Monoclinic InGaAlSb2As from first principles

InGaAlSb2As was modelled from InGaAlSb3 (Imm2) by replacing 33.3% of the Sb by As in an ordered pattern.

Method
The geometry is from PBEsol (VASP, 450 eV cutoff) under symmetry constraints. Single-point runs followed with the hybrid HSE06@PBE (GPAW). Values from the machine-learned potential MACE-MPA-0 follow a separate relaxation.

Computing times, on virtual CPUs of a shared server
Method | k-points | One run
PBEsol (VASP) | 4×4×4 | not given
HSE06@PBE (GPAW) | 3×3×3 | 12 min on 4 CPUs
MACE-MPA-0 | n/a | under 1 s on 1 CPU
One run is the wall time to compute the 12-atom cell from scratch, at fixed geometry with those k-points, plus any analysis of its bands, orbitals and charges, which differs between methods.

Properties
Method | Band gap (eV) | Formation energy (eV/atom) | Volume per atom (Å³) | Bulk modulus (GPa)
PBEsol | 0.19 | −0.145 | 28.55 | n/a
HSE06@PBE | 0.84 | n/a | n/a | n/a
MACE-MPA-0 | n/a | −0.191 | 29.62 | 49

The PBEsol gap is so narrow that the bands may be crossed or inverted.

Stability
At 0 K, MACE-MPA-0 finds no imaginary vibration in a supercell of 48 atoms. Its PBEsol energy of mixing from InGaAlSb3 and InGaAlAs3 in the Imm2 structure is +14 meV/atom.

Structure
The crystal is monoclinic (C2). Its primitive cell in extended XYZ format, in Å:
12
Lattice="4.3197 4.3247 0 4.32 -4.3251 0 -2.1598 -2.1624 -9.1692" pbc="T T T"
Al 2.188 -2.309 -3.068
Al 6.452 -2.016 -3.068
Ga -2.025 -2.191 -9.161
Ga 2.025 -2.134 -9.161
In -0.058 -0.063 -6.119
In 4.378 0.063 -6.119
As 6.48 0 -4.517
As 0 -2.162 -7.716
Sb 2.16 0 -4.433
Sb 4.32 -2.163 -7.786
Sb 4.32 -2.163 -1.483
Sb 4.32 2.162 -1.552

Al has 1 As at 2.48 and 3 Sb at 2.66 to 2.68 Å; In has 2 As at 2.64 and 2 Sb at 2.78 to 2.79 Å; Ga has 1 As at 2.49 and 3 Sb at 2.65 to 2.68 Å.